Crystal record: NiCu4Ag2Zn (P4/mmm)

This crystal was modelled from NiCu6Zn (P4/mmm) by replacing 33.3% of the Cu by Ag in an ordered pattern.

Method
Structure relaxed by r2SCAN in the program VASP. Relaxed separately: the machine-learned potential MACE-MPA-0.

Computing times, on virtual CPUs of a shared Intel Xeon server
Method | k-points | One run
r2SCAN (VASP) | 7×7×10 | not given
r2SCAN (GPAW) | 7×7×10 | 3.3 min on 8 CPUs
mBEEF (VASP) | 7×7×10 | not given
MACE-MPA-0 | n/a | under 1 s on 1 CPU
PBEsol+DMFT (w2dynamics) | 10×6×6 | not given
One run is the wall time to compute the 8-atom cell from scratch, at fixed geometry with those k-points, plus any analysis of its bands, orbitals and charges, which differs between methods. DMFT's k-points and times are for primitive cells, which can have fewer atoms, and one run covers its bands and all the iterations of its loop.

The properties listed below are for a state with no moment on Ni. The density of states is a broadened average over interpolated bands, and can be 20% or more from the value at the Fermi level itself.

Properties
Formation energy (eV/atom): r2SCAN gives 0.080, MACE-MPA-0 gives 0.069
Volume per atom (Å³): r2SCAN gives 13.06, MACE-MPA-0 gives 13.64
Bulk modulus (GPa): MACE-MPA-0 gives 114
Density of states within 0.4 eV of E_F (states/eV per atom): r2SCAN gives 0.35

It has no band gap in r2SCAN. Dynamical mean-field theory (PBEsol+DMFT in w2dynamics; U = 8.5 eV and J = 0.93 eV on Ni d) describes the paramagnet at 600 K. Such results depend on U and J. The paramagnet is a Fermi liquid. It has a mass enhancement of 1.4 and no large unscreened d moment.

Stability
At 0 K, MACE-MPA-0 finds no imaginary vibration in a supercell of 64 atoms. In r2SCAN it is unstable against its elements.

Structure
data_NiCu4Ag2Zn
_symmetry_space_group_name_H-M 'P4/mmm'
_symmetry_Int_Tables_number 123
_cell_length_a 5.321
_cell_length_b 5.321
_cell_length_c 3.69
_cell_angle_alpha 90
_cell_angle_beta 90
_cell_angle_gamma 90
loop_
_atom_site_label
_atom_site_fract_x
_atom_site_fract_y
_atom_site_fract_z
Ni1 0 0 0
Ag1 0 0.5 0
Cu1 0.2435 0.2435 0.5
Zn1 0.5 0.5 0